Relaxed structures: PbZnTe2

In PbZnTe2, every Pb atom was replaced by Ca, Cd or Hg. Each began in the structure of PbZnTe2, and the atoms and the lattice relaxed within its symmetry.

CdZnTe2 (R-3m), unstable to distortion according to a learned potential, relaxed in PBEsol (Quantum ESPRESSO):
{"group": "R-3m", "cell": {"a": 4.106, "c": 20.384}, "sites": [["Cd", "3a", 0, 0, 0], ["Te", "6c", 0, 0, 0.2439], ["Zn", "3b", 0, 0, 0.5]]}

HgZnTe2 (R-3m), unstable to distortion according to a learned potential, relaxed in PBEsol (Quantum ESPRESSO):
{"group": "R-3m", "cell": {"a": 4.111, "c": 20.341}, "sites": [["Hg", "3a", 0, 0, 0], ["Te", "6c", 0, 0, 0.2418], ["Zn", "3b", 0, 0, 0.5]]}

CdZnTe2 (R-3m), held on the lattice of PbZnTe2, relaxed in PBEsol (Quantum ESPRESSO):
{"group": "R-3m", "cell": {"a": 4.232, "c": 21.275}, "sites": [["Cd", "3a", 0, 0, 0], ["Te", "6c", 0, 0, 0.244], ["Zn", "3b", 0, 0, 0.5]]}
